Relaxed structures from a DFT study of W on Zn's site in ZnTe (F-43m)

They can include metastable forms and reference structures, such as a clean host or a free molecule. Learned potentials proposed many of the starting structures, and made any amorphous part.

A periodic cell (Te27WZn26, charge -1, atomic moments summing to 2.4 μB), relaxed in r2SCAN+rVV10:
54
Lattice="9.1221 0 -9.1221 0 9.1221 -9.1221 9.1221 9.1221 0" pbc="T T T"
Zn 12.085 12.085 -18.165
Te 16.75 16.778 -16.924
Te 10.527 10.491 -16.844
Te 13.672 13.612 -16.709
Zn 9.203 12.086 -15.285
Zn 12.13 9.238 -15.245
Zn 15.255 12.199 -15.176
Zn 12.189 15.177 -15.179
Te 10.7 7.594 -13.705
Te 7.624 10.57 -13.748
Te 13.706 10.692 -13.662
Te 10.656 13.616 -13.697
Te 16.75 13.784 -13.713
Te 13.669 16.762 -13.702
Zn 6.077 6.146 -12.17
Zn 9.157 9.106 -12.19
Zn 6.072 11.998 -12.181
Zn 9.133 3.183 -12.132
Zn 15.322 9.572 -12.052
Zn 12.19 12.202 -12.118
Zn 9.156 15.031 -12.079
Te 10.737 4.641 -10.612
Te 7.624 7.614 -10.626
Te 4.503 10.572 -10.626
Te 10.717 10.567 -10.639
Te 7.617 13.432 -10.631
Te 13.652 13.786 -10.62
Te 10.448 16.788 -10.621
Te 13.838 7.592 -10.545
Te 17.015 10.855 -10.354
Zn 6.111 3.182 -9.119
Zn 9.159 6.111 -9.092
Zn 6.062 9.108 -9.096
Zn 12.263 9.117 -9.07
Zn 9.17 12.014 -9.079
Zn 6.165 15.026 -9.087
Zn 12.052 15.3 -9.119
Te 4.546 7.595 -7.554
Te 10.69 7.617 -7.563
Te 13.719 10.719 -7.606
Te 10.629 13.659 -7.62
Te 7.636 4.64 -7.517
Te 7.61 10.567 -7.531
Zn 15.22 9.082 -6.196
Zn 9.13 15.296 -6.191
Zn 3.063 3.094 -6.063
Zn 6.107 6.147 -5.976
Zn 9.184 9.115 -5.989
Te 4.616 4.541 -4.513
Te 10.641 10.72 -4.529
Te 7.705 7.592 -4.417
Zn 3.155 6.15 -3.02
Zn 12.057 9.087 -3.03
W 7.63 8.026 -1.501

A periodic cell (Te27WZn26, charge -2), relaxed in r2SCAN+rVV10:
54
Lattice="9.1221 0 -9.1221 0 9.1221 -9.1221 9.1221 9.1221 0" pbc="T T T"
Zn 12.166 12.159 -18.16
Zn 15.295 15.298 -18.046
Te 16.955 16.984 -16.851
Te 10.62 10.604 -16.774
Te 13.747 13.712 -16.698
Zn 18.177 15.283 -15.287
Zn 15.248 18.196 -15.294
Zn 12.159 9.22 -15.214
Zn 9.209 12.14 -15.229
Zn 15.253 12.183 -15.162
Zn 12.201 15.227 -15.179
Te 10.654 7.602 -13.695
Te 7.6 10.643 -13.704
Te 10.678 13.695 -13.654
Te 16.775 13.698 -13.651
Te 13.699 16.76 -13.664
Te 13.755 10.638 -13.626
Zn 6.087 6.094 -12.154
Zn 12.179 6.096 -12.152
Zn 9.14 9.146 -12.185
Zn 18.196 12.082 -12.079
Zn 12.208 12.179 -12.133
Zn 9.322 15.276 -12.095
Zn 12.074 18.202 -12.113
Zn 15.328 9.318 -12.036
Te 7.587 13.724 -10.684
Te 10.665 4.548 -10.634
Te 7.62 7.613 -10.627
Te 13.736 7.588 -10.649
Te 4.55 10.647 -10.649
Te 10.651 10.645 -10.63
Te 13.709 13.694 -10.597
Te 17.002 10.509 -10.36
Te 10.514 16.946 -10.437
Zn 15.275 12.079 -9.173
Zn 12.081 15.27 -9.18
Zn 9.141 6.066 -9.105
Zn 6.063 9.144 -9.107
Zn 12.221 9.1 -9.139
Zn 9.1 12.232 -9.15
Te 7.609 4.544 -7.589
Te 4.554 7.598 -7.594
Te 10.656 7.605 -7.59
Te 7.623 10.641 -7.596
Te 13.683 10.649 -7.604
Te 10.632 13.699 -7.605
Zn 6.095 6.087 -6.069
Zn 12.149 12.175 -6.091
Zn 9.111 9.097 -6.022
Te 4.553 4.557 -4.569
Te 10.638 10.65 -4.556
Te 7.602 7.577 -4.51
Zn 6.084 3.052 -3.049
W 7.598 7.591 -1.515

A periodic cell (Te27WZn26, charge -2, atomic moments summing to 1.6 μB), relaxed in r2SCAN+rVV10:
54
Lattice="9.1221 0 -9.1221 0 9.1221 -9.1221 9.1221 9.1221 0" pbc="T T T"
Zn 12.135 12.142 -18.147
Te 16.855 16.882 -16.877
Te 10.549 10.573 -16.825
Te 13.738 13.723 -16.753
Zn 12.122 9.235 -15.252
Zn 9.227 12.143 -15.239
Zn 15.222 12.223 -15.183
Zn 12.194 15.197 -15.176
Te 7.629 10.586 -13.754
Te 10.684 7.579 -13.713
Te 13.703 10.679 -13.666
Te 16.759 13.744 -13.688
Te 13.685 16.764 -13.685
Te 10.615 13.726 -13.631
Zn 6.085 6.122 -12.163
Zn 9.158 9.114 -12.2
Zn 6.078 11.99 -12.18
Zn 9.099 3.088 -12.097
Zn 15.3 9.402 -12.071
Zn 12.183 12.223 -12.15
Zn 9.088 15.14 -11.966
Te 10.713 10.588 -10.656
Te 10.707 4.608 -10.622
Te 7.623 7.62 -10.626
Te 13.763 7.665 -10.595
Te 4.504 10.59 -10.623
Te 7.625 13.358 -10.625
Te 13.678 13.745 -10.613
Te 10.494 16.893 -10.511
Te 16.953 10.681 -10.42
Zn 6.148 3.086 -9.157
Zn 6.278 15.133 -9.164
Zn 12.045 15.273 -9.164
Zn 9.155 6.099 -9.096
Zn 6.052 9.117 -9.09
Zn 12.238 9.136 -9.081
Zn 9.173 12.002 -9.075
Te 4.537 7.578 -7.569
Te 10.679 7.621 -7.57
Te 13.714 10.706 -7.594
Te 10.628 13.654 -7.62
Te 7.627 4.605 -7.548
Te 7.594 10.588 -7.531
Zn 15.235 9.069 -6.192
Zn 9.087 15.272 -6.199
Zn 3.065 3.098 -6.06
Zn 6.117 6.131 -6.003
Zn 9.171 9.132 -6.006
Te 4.619 4.545 -4.509
Te 7.647 7.663 -4.488
Te 10.656 10.705 -4.532
Zn 3.131 6.137 -3.008
Zn 12.061 9.074 -3.008
W 7.669 7.826 -1.458

A periodic cell (Te27WZn26, charge -3, atomic moments summing to 0.6 μB), relaxed in r2SCAN+rVV10:
54
Lattice="9.1221 0 -9.1221 0 9.1221 -9.1221 9.1221 9.1221 0" pbc="T T T"
Zn 12.177 12.174 -18.162
Zn 15.305 15.298 -18.049
Te 16.984 16.991 -16.875
Te 10.634 10.625 -16.759
Te 13.753 13.729 -16.69
Zn 18.173 15.264 -15.32
Zn 12.169 9.215 -15.205
Zn 9.213 12.154 -15.215
Zn 12.203 15.242 -15.169
Te 10.657 7.589 -13.704
Te 7.601 10.638 -13.716
Te 16.777 13.715 -13.652
Te 13.703 16.782 -13.659
Te 13.761 10.654 -13.623
Te 10.681 13.713 -13.638
Zn 6.084 6.102 -12.159
Zn 9.15 9.148 -12.19
Zn 6.103 12.16 -12.151
Zn 18.181 12.091 -12.07
Zn 12.209 12.178 -12.129
Zn 9.305 15.276 -12.079
Zn 15.332 9.334 -12.03
Te 13.754 7.584 -10.67
Te 7.579 13.737 -10.677
Te 10.67 4.563 -10.632
Te 7.623 7.623 -10.624
Te 4.538 10.641 -10.649
Te 10.673 10.636 -10.631
Te 13.709 13.709 -10.596
Te 17.001 10.505 -10.361
Te 10.491 16.955 -10.41
Zn 15.288 12.09 -9.188
Zn 9.062 12.188 -9.191
Zn 12.047 15.251 -9.188
Zn 9.152 6.082 -9.099
Zn 6.054 9.145 -9.096
Zn 12.24 9.088 -9.149
Te 7.619 4.556 -7.587
Te 4.544 7.581 -7.591
Te 10.665 7.621 -7.581
Te 7.623 10.63 -7.579
Te 13.695 10.659 -7.614
Te 10.614 13.668 -7.626
Zn 15.259 9.059 -6.202
Zn 6.092 6.075 -6.055
Zn 12.132 12.151 -6.112
Zn 9.098 9.083 -6.002
Zn 6.138 12.183 -6.045
Te 4.548 4.526 -4.578
Te 7.577 7.577 -4.488
Te 10.628 10.662 -4.548
Zn 3.076 6.085 -3.04
Zn 12.041 9.069 -2.984
W 7.597 7.59 -1.512

A periodic cell (Te64WZn63, charge +2, atomic moments summing to 1.7 μB), relaxed in r2SCAN+rVV10:
128
Lattice="-12.1628 0 12.1628 0 12.1628 12.1628 -12.1628 12.1628 0" pbc="T T T"
Zn -6.081 6.086 0.022
Zn -3.096 3.103 0.073
Zn -9.063 9.075 0.066
Zn -3.103 0.081 3.102
Zn -6.098 3.062 3.055
Zn -0.071 3.104 3.096
Zn -9.113 6.078 3.051
Zn -3.056 6.102 3.057
Zn -12.1 9.076 3.098
Zn -6.069 9.115 3.057
Zn -9.073 12.112 3.09
Te -4.562 4.563 4.563
Te -7.601 7.603 4.562
Te -10.641 10.649 4.579
Te -13.679 13.684 4.583
Zn -6.081 0.024 6.082
Zn -9.11 3.062 6.066
Zn -3.054 3.061 6.098
Zn -12.142 6.086 6.082
Zn -6.081 6.089 6.082
Zn -0.021 6.087 6.082
Zn -15.198 9.131 6.093
Zn -9.108 9.116 6.093
Zn -3.054 9.117 6.072
Zn -6.081 12.15 6.082
Zn -12.16 12.167 6.11
Zn -9.126 15.205 6.093
Te -7.6 4.563 7.601
Te -10.643 7.608 7.604
Te -4.56 7.603 7.603
Te -13.683 10.643 7.606
Te -7.604 10.645 7.605
Te -16.721 13.683 7.605
Te -10.64 13.687 7.607
Te -13.682 16.723 7.607
Zn -9.06 0.081 9.06
Zn -12.093 3.102 9.069
Zn -6.065 3.061 9.109
Zn -15.2 6.096 9.126
Zn -9.107 6.102 9.106
Zn -3.05 6.077 9.113
Zn -18.232 9.131 9.127
Zn -12.159 9.132 9.127
Zn -6.094 9.116 9.107
Zn -0.062 9.076 9.068
Zn -3.088 12.113 9.076
Zn -15.198 12.171 9.127
Zn -9.126 12.164 9.127
Zn -12.165 15.204 9.127
Zn -6.092 15.205 9.126
Zn -9.126 18.237 9.127
Te -10.644 4.586 10.644
Te -13.685 7.609 10.641
Te -7.604 7.607 10.643
Te -16.719 10.643 10.642
Te -10.643 10.645 10.644
Te -4.58 10.649 10.641
Te -19.741 13.684 10.646
Te -13.682 13.684 10.644
Te -7.606 13.687 10.641
Te -16.719 16.724 10.644
Te -10.642 16.722 10.643
Te -13.679 19.754 10.647
Zn -9.067 3.104 12.091
Zn -6.081 6.087 12.141
Zn -3.099 9.076 12.098
Zn -12.163 6.118 12.163
Zn -15.199 9.132 12.166
Zn -9.126 9.132 12.16
Zn -18.215 12.167 12.166
Zn -12.163 12.168 12.163
Zn -6.111 12.167 12.161
Zn -15.198 15.204 12.161
Zn -9.127 15.204 12.166
Zn -12.163 18.224 12.164
W -12.159 24.295 12.167
Te -13.681 4.586 13.683
Te -16.721 7.607 13.683
Te -10.64 7.608 13.686
Te -19.745 10.649 13.685
Te -13.682 10.645 13.683
Te -7.606 10.643 13.684
Te -22.822 13.679 13.664
Te -16.719 13.687 13.686
Te -10.643 13.684 13.683
Te -4.584 13.685 13.681
Te -19.76 16.729 13.685
Te -13.683 16.722 13.684
Te -7.606 16.724 13.683
Te -16.726 19.763 13.688
Te -10.645 19.754 13.681
Te -13.693 22.81 13.691
Zn -9.126 6.096 15.2
Zn -12.166 9.132 15.2
Zn -6.093 9.131 15.199
Zn -15.199 12.164 15.2
Zn -9.127 12.17 15.199
Zn -18.233 15.205 15.2
Zn -12.16 15.204 15.199
Zn -15.199 18.237 15.199
Te -13.682 7.607 16.723
Te -16.72 10.645 16.722
Te -10.642 10.643 16.721
Te -19.761 13.691 16.728
Te -13.685 13.687 16.72
Te -7.604 13.683 16.722
Te -22.803 16.73 16.729
Te -16.724 16.727 16.725
Te -10.643 16.724 16.72
Te -19.765 19.766 16.724
Te -13.687 19.763 16.727
Te -16.727 22.802 16.728
Zn -9.127 9.131 18.232
Zn -12.166 12.167 18.217
Zn -15.2 15.206 18.234
Zn -18.244 18.253 18.245
Te -10.646 13.685 19.743
Te -13.683 10.649 19.751
Te -16.725 13.691 19.764
Te -19.764 16.727 19.764
Te -13.685 16.728 19.762
Te -22.8 19.763 19.763
Te -16.723 19.766 19.766
Te -19.761 22.802 19.762
Te -13.658 13.675 22.833
Te -16.727 16.728 22.804
Te -19.761 19.763 22.802
Te -22.794 22.81 22.799

A periodic cell (Te64WZn63), relaxed in r2SCAN+rVV10:
128
Lattice="-12.1628 0 12.1628 0 12.1628 12.1628 -12.1628 12.1628 0" pbc="T T T"
Zn -3.049 3.046 0.008
Zn -6.081 6.08 0.001
Zn -9.112 9.108 0.008
Zn -3.049 -0.001 3.048
Zn -6.081 3.04 3.042
Zn -0.008 3.046 3.048
Zn -9.121 6.079 3.042
Zn -3.042 6.081 3.042
Zn -6.081 9.12 3.042
Zn -12.155 9.106 3.052
Zn -9.111 12.151 3.053
Te -4.561 4.558 4.561
Te -7.602 7.598 4.561
Te -10.643 10.637 4.566
Te -13.685 13.678 4.564
Zn -6.083 -0.001 6.082
Zn -9.122 3.039 6.083
Zn -3.042 3.039 6.08
Zn -12.162 6.079 6.083
Zn -6.082 6.08 6.081
Zn -0.002 6.08 6.08
Zn -15.204 9.122 6.085
Zn -9.121 9.12 6.081
Zn -3.043 9.12 6.081
Zn -12.164 12.165 6.083
Zn -6.082 12.161 6.081
Zn -9.124 15.204 6.085
Te -7.602 4.558 7.602
Te -10.643 7.599 7.603
Te -4.561 7.598 7.602
Te -13.683 10.64 7.603
Te -7.602 10.64 7.602
Te -16.724 13.679 7.602
Te -10.642 13.68 7.603
Te -13.683 16.72 7.602
Zn -9.117 -0.001 9.117
Zn -12.155 3.047 9.113
Zn -6.084 3.039 9.121
Zn -15.204 6.084 9.122
Zn -9.122 6.08 9.121
Zn -3.043 6.079 9.12
Zn -18.241 9.122 9.122
Zn -12.164 9.122 9.122
Zn -6.082 9.12 9.12
Zn -0.008 9.108 9.112
Zn -3.053 12.15 9.11
Zn -15.204 12.162 9.121
Zn -9.123 12.163 9.122
Zn -12.163 15.203 9.122
Zn -6.086 15.204 9.123
Zn -9.123 18.24 9.123
Te -10.643 4.563 10.643
Te -13.684 7.6 10.643
Te -7.602 7.599 10.643
Te -16.723 10.64 10.643
Te -10.643 10.639 10.643
Te -4.566 10.637 10.644
Te -19.762 13.678 10.642
Te -13.683 13.68 10.643
Te -7.603 13.68 10.642
Te -16.724 16.719 10.643
Te -10.642 16.719 10.643
Te -13.684 19.754 10.642
Zn -9.115 3.046 12.156
Zn -12.163 6.085 12.163
Zn -6.084 6.079 12.161
Zn -15.204 9.122 12.162
Zn -9.123 9.122 12.164
Zn -3.052 9.107 12.155
Zn -18.243 12.164 12.162
Zn -12.163 12.163 12.162
Zn -6.083 12.164 12.163
Zn -15.204 15.203 12.163
Zn -9.122 15.203 12.162
Zn -12.163 18.24 12.163
W -12.165 24.311 12.163
Te -13.684 4.563 13.684
Te -16.723 7.599 13.683
Te -10.642 7.6 13.684
Te -19.759 10.638 13.683
Te -13.683 10.639 13.683
Te -7.602 10.64 13.683
Te -22.811 13.668 13.677
Te -16.723 13.68 13.684
Te -10.642 13.68 13.683
Te -4.565 13.678 13.685
Te -19.765 16.721 13.685
Te -13.683 16.719 13.683
Te -7.602 16.72 13.683
Te -16.727 19.758 13.686
Te -10.642 19.755 13.684
Te -13.677 22.801 13.678
Zn -9.123 6.084 15.204
Zn -12.162 9.122 15.203
Zn -6.086 9.122 15.204
Zn -15.203 12.163 15.203
Zn -9.122 12.162 15.204
Zn -18.241 15.204 15.203
Zn -12.164 15.203 15.203
Zn -15.203 18.24 15.203
Te -13.683 7.599 16.724
Te -16.723 10.64 16.724
Te -10.643 10.64 16.723
Te -19.764 13.686 16.725
Te -13.683 13.68 16.723
Te -7.602 13.679 16.724
Te -22.804 16.72 16.724
Te -16.725 16.722 16.725
Te -10.643 16.72 16.724
Te -19.764 19.761 16.724
Te -13.687 19.758 16.727
Te -16.727 22.801 16.728
Zn -9.122 9.122 18.241
Zn -12.162 12.164 18.242
Zn -15.203 15.204 18.24
Zn -18.244 18.246 18.244
Te -13.683 10.637 19.76
Te -16.724 13.686 19.765
Te -10.641 13.678 19.762
Te -19.763 16.722 19.764
Te -13.686 16.721 19.765
Te -22.802 19.759 19.762
Te -16.724 19.761 19.765
Te -19.763 22.801 19.763
Te -13.677 13.67 22.81
Te -16.724 16.72 22.804
Te -19.762 19.759 22.802
Te -22.814 22.802 22.814

A periodic cell (Te64WZn63, charge -2), relaxed in r2SCAN+rVV10:
128
Lattice="-12.1628 0 12.1628 0 12.1628 12.1628 -12.1628 12.1628 0" pbc="T T T"
Te -10.65 10.65 4.527
Te -13.689 13.674 4.519
Te -4.558 4.557 4.555
Te -7.612 7.61 4.552
Zn -12.169 12.169 6.037
Zn -12.18 6.089 6.089
Zn -6.098 6.077 6.064
Zn -3.035 9.122 6.111
Zn -9.148 9.15 6.06
Zn -15.183 15.18 6.056
Te -7.608 4.558 7.604
Te -10.641 7.603 7.603
Te -4.58 7.589 7.583
Te -13.681 10.646 7.596
Te -7.601 10.639 7.603
Te -16.725 13.682 7.6
Te -10.647 13.679 7.593
Te -13.688 16.72 7.596
Zn -9.146 6.063 9.145
Zn -3.044 6.111 9.114
Zn -12.171 9.122 9.118
Zn -6.05 9.126 9.129
Zn -15.209 12.16 9.116
Zn -9.118 12.173 9.116
Zn -18.267 15.182 9.141
Zn -12.157 15.21 9.114
Te -10.643 4.529 10.65
Te -13.681 7.598 10.645
Te -7.604 7.601 10.64
Te -16.729 10.645 10.644
Te -10.644 10.643 10.642
Te -4.523 10.625 10.623
W -1.543 10.624 10.629
Te -19.8 13.675 10.638
Te -13.684 13.683 10.641
Te -16.726 16.722 10.634
Te -10.652 16.732 10.647
Te -13.71 19.806 10.603
Te -7.593 13.674 10.65
Zn -6.019 12.14 12.145
Zn -12.19 18.319 12.133
Zn -12.163 6.044 12.162
Zn -6.057 6.108 12.163
Zn -15.207 9.122 12.155
Zn -9.12 9.121 12.169
Zn -18.286 12.168 12.157
Zn -12.164 12.168 12.162
Zn -15.211 15.211 12.167
Zn -9.122 15.208 12.151
Zn -21.32 15.165 12.252
Zn -15.131 21.367 12.335
Te -13.468 23.036 13.531
Te -22.865 13.616 13.609
Te -13.677 4.527 13.678
Te -16.722 7.602 13.682
Te -10.646 7.595 13.68
Te -19.798 10.647 13.673
Te -13.683 10.643 13.682
Te -7.596 10.648 13.677
Te -16.73 13.679 13.678
Te -10.643 13.683 13.683
Te -4.564 13.686 13.679
Te -19.739 16.743 13.686
Te -13.677 16.733 13.672
Te -7.602 16.728 13.677
Te -16.691 19.793 13.695
Te -10.652 19.771 13.68
Zn -2.99 12.104 15.084
Zn -12.228 21.359 15.092
Zn -15.181 6.062 15.178
Zn -18.265 9.148 15.177
Zn -12.156 9.12 15.206
Zn -6.073 9.138 15.212
Zn -15.209 12.173 15.208
Zn -9.122 12.153 15.205
Zn -21.323 12.26 15.162
Zn -24.237 15.154 15.153
Zn -18.244 15.212 15.213
Zn -12.175 15.208 15.204
Zn -6.077 15.2 15.192
Zn -21.279 18.24 15.208
Zn -15.187 18.255 15.216
Zn -9.14 18.26 15.188
Te -13.685 7.599 16.72
Te -16.721 10.637 16.724
Te -10.648 10.647 16.731
Te -19.738 13.681 16.748
Te -13.674 13.673 16.735
Te -7.602 13.681 16.725
Te -22.804 16.735 16.736
Te -16.709 16.725 16.734
Te -10.65 16.728 16.725
Te -19.758 19.766 16.727
Te -13.665 19.792 16.71
Te -16.702 22.824 16.707
Zn -21.277 15.211 18.238
Zn -18.237 18.25 18.25
Zn -15.207 21.291 18.231
Zn -18.246 24.313 18.245
Zn -12.158 6.101 18.259
Zn -12.178 12.139 18.309
Zn -18.213 12.17 18.274
Zn -15.182 15.213 18.264
Zn -9.135 15.2 18.25
Zn -21.273 21.3 18.25
Te -13.7 10.619 19.803
Te -16.678 13.685 19.807
Te -10.648 13.688 19.764
Te -19.754 16.723 19.773
Te -13.66 16.707 19.799
Te -22.79 19.786 19.786
Te -16.72 19.769 19.77
Te -19.783 22.825 19.788
Zn -9.239 12.111 21.339
Zn -18.227 15.21 21.302
Zn -15.205 18.234 21.286
Zn -21.272 18.252 21.296
Zn -18.259 21.291 21.283
Zn -24.157 21.357 21.346
Zn -15.108 12.34 21.382
Zn -12.219 15.093 21.361
Te -16.694 16.705 22.828
Te -19.78 19.79 22.822
Te -22.958 23.015 23.003
Te -13.44 13.531 23.051
Zn -15.134 15.092 24.269
Zn -18.24 18.251 24.308
Zn -21.398 21.351 24.265

A periodic cell (Te64WZn63, charge -1, atomic moments summing to 0.8 μB), relaxed in r2SCAN+rVV10:
128
Lattice="-12.1628 0 12.1628 0 12.1628 12.1628 -12.1628 12.1628 0" pbc="T T T"
Zn -6.09 3.057 3.049
Zn -9.116 6.084 3.049
Te -10.649 10.653 4.53
Te -13.68 13.684 4.535
Te -4.559 4.565 4.564
Te -7.6 7.609 4.562
Zn -9.116 3.053 6.079
Zn -12.172 6.091 6.088
Zn -6.088 6.085 6.075
Zn -15.205 9.129 6.077
Zn -9.145 9.142 6.062
Zn -3.03 9.123 6.106
Zn -12.168 12.165 6.055
Zn -6.07 12.158 6.086
Zn -15.194 15.189 6.066
Te -7.598 4.564 7.605
Te -10.64 7.604 7.603
Te -4.561 7.601 7.602
Te -13.681 10.645 7.602
Te -7.601 10.641 7.605
Te -16.724 13.681 7.6
Te -10.643 13.681 7.595
Te -13.684 16.721 7.602
Zn -15.201 6.08 9.125
Zn -9.142 6.066 9.136
Zn -3.032 6.109 9.124
Zn -18.252 9.129 9.122
Zn -12.168 9.123 9.12
Zn -6.058 9.129 9.13
Zn -15.206 12.161 9.12
Zn -9.124 12.171 9.12
Zn -18.259 15.187 9.13
Zn -12.158 15.204 9.119
Te -13.68 7.602 10.646
Te -7.602 7.603 10.642
Te -16.724 10.644 10.643
Te -10.644 10.644 10.643
Te -19.791 13.679 10.641
Te -13.682 13.682 10.641
Te -7.601 13.685 10.644
Te -16.717 16.721 10.637
Te -10.641 16.724 10.642
Te -13.648 19.787 10.647
Te -10.643 4.534 10.65
Te -4.553 10.673 10.668
W -1.489 10.689 10.686
Zn -18.239 6.091 12.15
Zn -2.988 15.119 12.133
Zn -9.214 21.33 12.129
Zn -12.164 6.059 12.159
Zn -6.084 6.075 12.157
Zn -15.206 9.124 12.158
Zn -9.124 9.124 12.166
Zn -18.27 12.164 12.155
Zn -12.161 12.169 12.164
Zn -6.073 12.195 12.194
Zn -21.34 15.146 12.246
Zn -15.204 15.203 12.166
Zn -9.121 15.21 12.161
Zn -12.139 18.261 12.183
Zn -15.197 21.313 12.291
Te -13.55 22.953 13.54
Te -22.908 13.57 13.564
Te -13.673 4.537 13.684
Te -16.723 7.602 13.683
Te -10.642 7.597 13.681
Te -19.793 10.649 13.674
Te -13.681 10.643 13.681
Te -7.601 10.643 13.685
Te -16.727 13.679 13.68
Te -10.638 13.685 13.685
Te -4.567 13.705 13.7
Te -19.763 16.722 13.686
Te -13.68 16.724 13.682
Te -7.602 16.729 13.681
Te -16.73 19.756 13.7
Te -10.633 19.762 13.696
Zn -2.998 12.139 15.116
Zn -21.341 12.256 15.143
Zn -24.24 15.134 15.132
Zn -12.204 21.335 15.112
Zn -15.19 6.068 15.184
Zn -18.262 9.139 15.18
Zn -12.158 9.123 15.2
Zn -15.203 12.169 15.201
Zn -9.12 12.162 15.207
Zn -18.245 15.208 15.209
Zn -12.161 15.207 15.203
Zn -21.278 18.241 15.206
Zn -15.185 18.251 15.22
Zn -18.235 21.305 15.217
Te -13.681 7.601 16.722
Te -16.714 10.635 16.723
Te -10.64 10.64 16.723
Te -19.754 13.675 16.726
Te -13.678 13.683 16.723
Te -7.601 13.682 16.727
Te -22.797 16.708 16.712
Te -16.713 16.725 16.729
Te -10.644 16.726 16.726
Te -19.754 19.767 16.726
Te -13.668 19.79 16.713
Te -16.7 22.824 16.709
Zn -12.16 6.062 18.223
Zn -21.271 15.206 18.238
Zn -18.234 18.251 18.248
Zn -21.263 21.297 18.242
Zn -18.244 24.316 18.247
Zn -12.133 12.188 18.253
Zn -15.18 15.223 18.254
Te -22.77 19.732 19.737
Te -13.645 10.653 19.777
Te -16.705 13.689 19.774
Te -10.632 13.699 19.761
Te -19.747 16.719 19.77
Te -13.662 16.711 19.794
Te -16.72 19.769 19.77
Te -19.782 22.821 19.786
Zn -9.213 12.136 21.327
Zn -15.146 12.315 21.337
Zn -12.199 15.114 21.339
Zn -18.225 15.216 21.305
Zn -21.258 18.242 21.296
Zn -24.187 21.283 21.264
Te -16.693 16.71 22.826
Te -19.778 19.788 22.818
Te -22.958 22.918 22.912
Te -13.495 13.543 22.998

A periodic cell (Te64WZn63, charge +1, atomic moments summing to 2.4 μB), relaxed in r2SCAN+rVV10:
128
Lattice="-12.1628 0 12.1628 0 12.1628 12.1628 -12.1628 12.1628 0" pbc="T T T"
Zn -3.069 3.052 0.018
Zn -6.084 6.083 0.009
Zn -9.104 9.116 0.029
Zn -6.087 3.048 3.046
Zn -9.118 6.08 3.045
Zn -3.042 6.07 3.039
Zn -6.065 9.098 3.048
Zn -3.06 0.031 3.059
Zn -0.022 3.061 3.075
Zn -12.134 9.115 3.061
Zn -9.017 12.09 3.151
Te -4.56 4.556 4.56
Te -7.6 7.594 4.563
Te -10.637 10.629 4.59
Te -13.68 13.677 4.572
Zn -6.082 0.014 6.08
Zn -9.116 3.048 6.075
Zn -3.049 3.048 6.086
Zn -12.154 6.082 6.078
Zn -6.083 6.075 6.08
Zn -0.011 6.085 6.085
Zn -15.198 9.124 6.088
Zn -9.114 9.096 6.1
Zn -3.052 9.096 6.06
Zn -6.079 12.137 6.083
Zn -12.16 12.162 6.102
Zn -9.124 15.204 6.094
Te -7.603 4.556 7.603
Te -10.645 7.59 7.612
Te -4.563 7.593 7.599
Te -13.683 10.639 7.606
Te -7.606 10.633 7.606
Te -16.722 13.681 7.604
Te -10.642 13.683 7.606
Te -13.685 16.721 7.603
Zn -3.144 12.09 9.017
Zn -9.104 0.031 9.101
Zn -6.077 3.048 9.115
Zn -12.143 3.054 9.09
Zn -15.201 6.089 9.124
Zn -9.123 6.069 9.122
Zn -3.046 6.08 9.116
Zn -18.237 9.125 9.127
Zn -12.161 9.122 9.125
Zn -6.101 9.096 9.112
Zn -0.032 9.117 9.101
Zn -15.202 12.164 9.124
Zn -9.124 12.16 9.124
Zn -12.165 15.204 9.125
Zn -6.094 15.204 9.124
Zn -9.127 18.243 9.127
Te -13.683 7.599 10.643
Te -7.612 7.59 10.645
Te -16.721 10.639 10.643
Te -10.643 10.639 10.643
Te -4.588 10.629 10.634
Te -19.755 13.677 10.646
Te -13.683 13.681 10.642
Te -7.605 13.683 10.643
Te -16.722 16.721 10.641
Te -10.642 16.723 10.643
Te -13.682 19.763 10.643
Te -10.653 4.544 10.652
Zn -9.092 3.057 12.143
Zn -3.06 9.118 12.131
W -12.159 0.13 12.168
Zn -12.163 6.095 12.162
Zn -6.078 6.084 12.152
Zn -15.201 9.122 12.164
Zn -9.126 9.122 12.16
Zn -18.225 12.162 12.167
Zn -12.163 12.163 12.162
Zn -6.101 12.161 12.158
Zn -15.201 15.204 12.16
Zn -9.125 15.204 12.165
Zn -12.163 18.235 12.162
Te -13.674 4.545 13.673
Te -16.714 7.591 13.681
Te -10.643 7.599 13.682
Te -19.74 10.63 13.69
Te -13.683 10.639 13.683
Te -7.605 10.639 13.682
Te -16.72 13.683 13.683
Te -10.642 13.681 13.684
Te -4.571 13.677 13.68
Te -19.761 16.724 13.687
Te -13.683 16.723 13.683
Te -7.603 16.721 13.685
Te -16.719 19.769 13.681
Te -10.644 19.763 13.682
Te -13.654 22.83 13.657
Te -22.703 13.643 13.79
Zn -9.125 6.091 15.2
Zn -12.165 9.123 15.199
Zn -6.089 9.125 15.198
Zn -15.202 12.16 15.201
Zn -9.125 12.164 15.2
Zn -18.232 15.203 15.202
Zn -12.161 15.204 15.2
Zn -15.199 18.243 15.199
Te -13.681 7.59 16.712
Te -16.72 10.633 16.719
Te -10.643 10.639 16.72
Te -13.683 13.683 16.72
Te -7.603 13.681 16.722
Te -22.8 16.726 16.728
Te -16.721 16.731 16.722
Te -10.641 16.721 16.722
Te -19.765 19.766 16.723
Te -13.681 19.768 16.721
Te -16.72 22.803 16.721
Te -19.731 13.696 16.758
Zn -9.128 9.125 18.236
Zn -12.168 12.161 18.223
Zn -15.202 15.203 18.231
Zn -18.244 18.25 18.244
Te -13.691 10.629 19.735
Te -16.753 13.696 19.735
Te -10.646 13.676 19.753
Te -19.766 16.731 19.767
Te -13.687 16.723 19.762
Te -22.807 19.769 19.769
Te -16.722 19.766 19.766
Te -19.766 22.803 19.768
Te -13.78 13.639 22.705
Te -16.725 16.722 22.802
Te -19.768 19.769 22.808
Te -22.833 22.831 22.832
